Relaxed structures: ZnTe

Films of ZnTe with (110) faces were cut to different thicknesses. Each has the bulk's composition, and bare surfaces. The in-plane lattice was held at the bulk's, and all atoms relaxed.

The (110) surface of ZnTe (F-43m), 15.0 Å film, relaxed in PBEsol:
14
Lattice="6.066 0 0 0 4.2893 0 0 0 25.8683" pbc="T T F"
Te 0.283 0.715 6.307
Zn 1.492 2.86 7.045
Zn 5.008 0.715 8.55
Te 3.478 2.86 8.678
Te 0.407 0.715 10.767
Zn 1.932 2.86 10.81
Zn 4.977 0.715 12.934
Te 3.457 2.86 12.934
Te 0.407 0.715 15.101
Zn 1.932 2.86 15.058
Te 3.478 2.86 17.19
Zn 5.008 0.715 17.318
Zn 1.492 2.86 18.823
Te 0.283 0.715 19.562

The (110) surface of ZnTe (F-43m), 19.3 Å film, relaxed in PBEsol:
18
Lattice="6.066 0 0 0 4.2893 0 0 0 30.1577" pbc="T T F"
Te 0.27 0.715 6.305
Zn 1.477 2.86 7.048
Zn 4.992 0.715 8.546
Te 3.462 2.86 8.683
Te 0.392 0.715 10.762
Zn 1.918 2.86 10.818
Zn 4.956 0.715 12.92
Te 3.438 2.86 12.946
Te 0.397 0.715 15.079
Zn 1.912 2.86 15.079
Zn 4.956 0.715 17.238
Te 3.438 2.86 17.212
Zn 1.917 2.86 19.339
Te 0.392 0.715 19.396
Te 3.462 2.86 21.475
Zn 4.991 0.715 21.612
Zn 1.477 2.86 23.11
Te 0.269 0.715 23.853
